Relaxed structures: NaH2AlCO5

In NaH2AlCO5, every Na atom was replaced by Li or Ag. Each began in the structure of NaH2AlCO5, and the atoms and the lattice relaxed within its symmetry.

AgH2AlCO5 (Imma), held on the lattice of NaH2AlCO5, relaxed in LDA (VASP):
{"group": "Imma", "cell": {"a": 5.531, "b": 6.615, "c": 10.125}, "sites": [["Ag", "4a", 0, 0, 0], ["Al", "4d", 0.25, 0.25, 0.75], ["C", "4e", 0, 0.25, 0.4969], ["H", "8h", 0, 0.0629, 0.2815], ["O", "4e", 0, 0.25, 0.372], ["O", "8h", 0, 0.0653, 0.7739], ["O", "8i", 0.201, 0.25, 0.5625]]}
